Relaxed structures: Ta2Si

One point defect at a time was put into Ta2Si: Si vacancy; Ta vacancy; Si-on-Ta antisite. The perfect cell has 24 atoms. Its lattice was held, and the atoms relaxed.

A neutral Si-on-Ta antisite in Ta2Si (I4/mcm), 24-atom cell, relaxed in PBE (VASP):
{"group": "Imm2", "cell": {"a": 8.758, "b": 10.17, "c": 8.758}, "sites": [["Si", "2a", 0, 0, 0.3563], ["Si", "8e", 0.2458, 0.3752, 0.7497], ["Si", "8e", 0.2499, 0.3752, 0.2477], ["Ta", "2a", 0, 0, 0.6564], ["Ta", "2b", 0, 0.5, 0.3347], ["Ta", "2b", 0, 0.5, 0.66], ["Ta", "4c", 0.1589, 0.5, 0.0017], ["Ta", "4c", 0.1655, 0, 0.9995], ["Ta", "4d", 0, 0.241, 0.1694], ["Ta", "4d", 0, 0.247, 0.8377], ["Ta", "8e", 0.1617, 0.2481, 0.4965]]}
